Crystal record: RuNi3Si2 (P4mm)

RuNi3Si2 was derived from PtNi3Si2 (P4mm) by replacing Pt by Ru.

How was it computed?
r2SCAN: meta-GGA DFT (our DFT code), gave the structure
HSE06: hybrid DFT (our DFT code), relaxed for itself

Computing times, on virtual CPUs of a shared AMD EPYC server
Method | k-points | One run
r2SCAN (our DFT code) | 10×10×6 | 59 s on 1 CPU
MS2 (VASP) | 10×10×6 | not given
mBEEF (VASP) | 10×10×6 | not given
HSE06 (our DFT code) | 8×8×5 | 86 s on 2 CPUs
One run is the wall time to compute the 6-atom cell from scratch, at fixed geometry with those k-points, plus any analysis of its bands, orbitals and charges, which differs between methods.

The properties listed below are for a state with no moment on Ni. The plasma energy is the unscreened one, from the bands' slopes on the Fermi surface, which was sampled on a fine grid of its own, and not on the k-mesh. It is not the plasmon's energy, which is shifted by transitions between bands. Among metals that have been measured, Drude fits to optical data mostly come within 10% of such values for simple and noble metals. They are up to about 40% lower for transition metals and their compounds, and lower still for strongly correlated ones. The mean over directions is a root mean square. The product ρλ of resistivity and mean free path follows from the Fermi surface alone, which was sampled on a fine grid of its own, and not on the k-mesh. It assumes one mean free path λ for all electrons, and gives neither ρ nor λ by itself. The smaller it is, the less resistivity a thin film's or wire's surfaces add. As a guide to real films it is rough: among metals that have been measured, fits to resistivity against thickness match it for some, and are larger for most, at times tenfold. The mean over directions is a harmonic one. HSE06 tends to make a metal's bands too wide and its moments too large, so a GGA is often nearer to measurement.

Where are the atoms?
The crystal is tetragonal (P4mm). Its primitive cell in fractional coordinates:
a, b, c = 3.402, 3.402, 6.02 Å; α, β, γ = 90°, 90°, 90°
Si 0 0 0.6184
Si 0.5 0.5 0.1078
Ni 0 0 0.006
Ni 0.5 0 0.358
Ni 0 0.5 0.358
Ru 0.5 0.5 0.7273

What is known of its stability?
At 0 K, PBEsol in our DFT code finds an imaginary vibration in a supercell of 192 atoms, which may only come from too few k-points.

What does the calculation predict?
Property | Method and value
Formation energy (eV/atom) | r2SCAN gives −0.477, HSE06 gives −0.542
Volume per atom (Å³) | r2SCAN gives 11.61, HSE06 gives 11.48
Drude plasma energy (mean over directions), in eV | r2SCAN gives 2.52
Resistivity times mean free path, ρλ (mean over directions), in 10⁻¹⁶ Ω m² | r2SCAN gives 22.7

It has no band gap in r2SCAN, and the states at the Fermi level are mainly Ni d and Ru d. It has none in HSE06 either.